Relaxed structures: FeNiB

A uniaxial stress strained FeNiB along [001]. Positive strain is tensile. Indices refer to the conventional cell of the ordered crystal (Fmmm). On the tetragonal axes of the simpler crystal in which Fe and Ni aren't told apart, [001] is of the type <110>. The atoms and the rest of the lattice relaxed, so that the only stress is the imposed one.

FeNiB (Fmmm), -1.5% uniaxial strain along [001], spin-polarized, relaxed in PBEsol (VASP):
{"group": "Fmmm", "cell": {"a": 4.166, "b": 6.984, "c": 7.031}, "sites": [["B", "8f", 0.25, 0.25, 0.25], ["Fe", "8h", 0, 0.1668, 0], ["Ni", "8i", 0, 0, 0.3317]]}

FeNiB (Fmmm), +1.5% uniaxial strain along [001], spin-polarized, relaxed in PBEsol (VASP):
{"group": "Fmmm", "cell": {"a": 4.112, "b": 6.932, "c": 7.245}, "sites": [["B", "8f", 0.25, 0.25, 0.25], ["Fe", "8h", 0, 0.1671, 0], ["Ni", "8i", 0, 0, 0.334]]}

FeNiB (Fmmm), +3% uniaxial strain along [001], spin-polarized, relaxed in PBEsol (VASP):
{"group": "Fmmm", "cell": {"a": 4.086, "b": 6.904, "c": 7.352}, "sites": [["B", "8f", 0.25, 0.25, 0.25], ["Fe", "8h", 0, 0.1672, 0], ["Ni", "8i", 0, 0, 0.335]]}

FeNiB (Fmmm), +3% uniaxial strain along [001], other dimensions held, spin-polarized, relaxed in PBEsol (VASP):
{"group": "Fmmm", "cell": {"a": 4.138, "b": 6.959, "c": 7.352}, "sites": [["B", "8f", 0.25, 0.25, 0.25], ["Fe", "8h", 0, 0.1678, 0], ["Ni", "8i", 0, 0, 0.3338]]}
